Relaxed structures: HfSi2

Films of HfSi2 with (100) faces were cut to different thicknesses. Each has the bulk's composition, and bare surfaces. The in-plane lattice was held at the bulk's, and all atoms relaxed.

The (100) surface of HfSi2 (Fddd), 3.8 Å film, relaxed in PBEsol (VASP):
9
Lattice="6.1459 0 0 -0.2555 6.1406 0 0 0 15.5011" pbc="T T F"
Hf 0 0 6.573
Si 2.034 1.8 6.664
Si 3.857 4.341 6.664
Si 4.169 1.142 7.751
Hf -0.128 3.07 7.751
Si 1.722 4.998 7.751
Si 1.231 0.964 8.837
Si 4.659 5.177 8.837
Hf 2.945 3.07 8.928

The (100) surface of HfSi2 (Fddd), 5.0 Å film, relaxed in PBEsol (VASP):
12
Lattice="6.1459 0 0 -0.2555 6.1406 0 0 0 16.7516" pbc="T T F"
Hf 0 0 6.566
Si 1.973 1.782 6.749
Si 3.917 4.359 6.749
Si 4.053 0.971 7.742
Si 1.837 5.17 7.742
Hf -0.128 3.07 7.761
Si 0.98 0.971 9.01
Hf 2.945 3.07 8.99
Si 4.91 5.17 9.01
Si 5.046 1.782 10.003
Si 0.844 4.359 10.003
Hf 3.073 0 10.185

The (100) surface of HfSi2 (Fddd), 6.3 Å film, relaxed in PBEsol (VASP):
15
Lattice="6.1459 0 0 -0.2555 6.1406 0 0 0 18.0021" pbc="T T F"
Si 2.167 2.037 6.55
Si 3.723 4.104 6.55
Hf 0 0 6.574
Hf -0.128 3.07 7.731
Si 4.055 0.967 7.769
Si 1.836 5.174 7.769
Si 0.929 0.969 9.001
Hf 2.945 3.07 9.001
Si 4.961 5.172 9.001
Si 5.093 2.049 10.233
Si 0.797 4.091 10.233
Hf 3.073 0 10.271
Hf 0 0 11.428
Si 1.945 2.25 11.452
Si 3.945 3.891 11.452
